Computed properties of AuAg2In3 (Amm2)

The starting structure is that of Ag (P6_3/mmc), with 1/2 of the Ag replaced by In and 1/6 of the Ag replaced by Au in one ordered arrangement.

How was it computed?
The geometry is from LDA (VASP, 450 eV cutoff) under symmetry constraints. Values from the machine-learned potential SevenNet-0 follow a separate relaxation.

Computing times, on virtual CPUs of a shared server
Method | k-points | One run
LDA (VASP) | 11×8×11 | 3.6 min on 2 CPUs
SevenNet-0 | n/a | under 1 s on 1 CPU
One run is the wall time to compute the 6-atom cell from scratch, at fixed geometry with those k-points, plus any analysis of its bands, orbitals and charges, which differs between methods.

A machine-learned potential finds that this structure, once disturbed, distorts and gains at least 19 meV per atom. The density of states is a broadened average over interpolated bands, and can be 20% or more from the value at the Fermi level itself. The k-mesh alone can make changes of about 3% in the density of states, so its trend here is hardly resolved.

Where are the atoms?
data_AuAg2In3
_symmetry_space_group_name_H-M 'Amm2'
_symmetry_Int_Tables_number 38
_cell_length_a 4.406
_cell_length_b 3.277
_cell_length_c 16.079
_cell_angle_alpha 90
_cell_angle_beta 90
_cell_angle_gamma 90
loop_
_atom_site_label
_atom_site_fract_x
_atom_site_fract_y
_atom_site_fract_z
Ag1 0.5 0 0.7746
Ag2 0.5 0 0.1118
In1 0 0 0.8895
In2 0 0 0.2229
In3 0 0 0.5563
Au1 0.5 0 0.4449

What is known of its stability?
At 0 K, SevenNet-0 finds it unstable, with imaginary vibration in a supercell of 24 atoms (down to 49i cm⁻¹).

What does the calculation predict?
Method | Formation energy (eV/atom) | Volume per atom (Å³) | Density of states at E_F (states/eV per atom)
LDA | −0.028 | 19.35 | 0.29
SevenNet-0 | −0.041 | 21.50 | n/a

It has no band gap in LDA.